Ta2MnCl6 (C2/m)

Ta2MnCl6 was modelled from V2MnCl6 (C2/m) by replacing V by Ta.

How was it computed?
r2SCAN+rVV10: meta-GGA DFT (our DFT code), gave the structure
rVV10: plane-wave DFT (our DFT code), relaxed for itself

Computing times, on virtual CPUs of a shared AMD EPYC server
Method | k-points | One run
r2SCAN+rVV10 (our DFT code) | 8×4×8 | 2.5 min on 2 CPUs
r2SCAN+rVV10 (VASP) | 8×4×8 | not given
rVV10 (our DFT code) | 8×4×8 | 2.5 min on 1 CPU
r2SCAN+rVV10 (our DFT code, second run) | 8×4×8 | 81 s on 2 CPUs
TASK (VASP) | 8×4×8 | not given
HISS (our DFT code) | 5×3×5 | 2 min on 4 CPUs
HSE06 (our DFT code) | 8×4×8 | 2.8 min on 12 CPUs
PBEsol+DMFT (w2dynamics) | 10×6×10 | not given
One run is the wall time to compute the 9-atom cell from scratch, at fixed geometry with those k-points, plus any analysis of its bands, orbitals and charges, which differs between methods. DMFT's k-points and times are for primitive cells, which can have fewer atoms, and one run covers its bands and all the iterations of its loop.

The formation energy's elemental references include antiferromagnetic fcc Mn. The density of states is a broadened average over interpolated bands, and can be 20% or more from the value at the Fermi level itself. Bulk Ta2MnCl6 was computed with parallel spins. At its relaxed geometry under rVV10, the lower of two antiparallel starts ends within 15 meV per magnetic atom, so the true order is left open.

Where are the atoms?
The crystal is monoclinic (C2/m). Its primitive cell in JSON:
{"lattice_angstrom": [[0.0, 3.3617, 0.0], [-2.1743, 0.0, 7.1133], [7.8923, -1.6809, -0.1571]], "species": ["Cl", "Cl", "Cl", "Cl", "Cl", "Cl", "Ta", "Ta", "Mn"], "fractional": [[0.1686, 0.1008, 0.3371], [0.8314, 0.8992, 0.6629], [0.158, 0.6109, 0.316], [0.842, 0.3891, 0.684], [0.485, 0.7401, 0.97], [0.515, 0.2599, 0.03], [0.3119, 0.6088, 0.6238], [0.6881, 0.3912, 0.3762], [0.0, 0.0, 0.0]]}

What is known of its stability?
At 0 K, rVV10 finds no imaginary vibration at the zone centre.

What does the calculation predict?
Property | r2SCAN+rVV10 | rVV10
Formation energy (eV/atom) | −1.349 | −1.122
Spin moment per atom (μB) | 0.53 | 0.51
Volume per atom (Å³) | 20.84 | 21.26
Density of states at E_F (states/eV per atom) | 0.13 | 0.28

It has no band gap in r2SCAN+rVV10, and the states at the Fermi level are mainly Mn d and Ta d. It has none in HSE06 either. With 11×6×11 k-points in place of 8×4×8, r2SCAN+rVV10 gives a density of states at E_F of 0.17 states/eV per atom. Dynamical mean-field theory (PBEsol+DMFT in w2dynamics; U = 6.8 eV and J = 0.76 eV on Mn d; a static U of 4 eV on Cl p) describes the paramagnet at 600 K. Such results depend on U and J, and some true Mott insulators stay metals. The paramagnet is a metal whose quasiparticles are damped, so its mass enhancement is rough. It has a mass enhancement of 1.0 and unscreened d moments of up to 4.9 μB.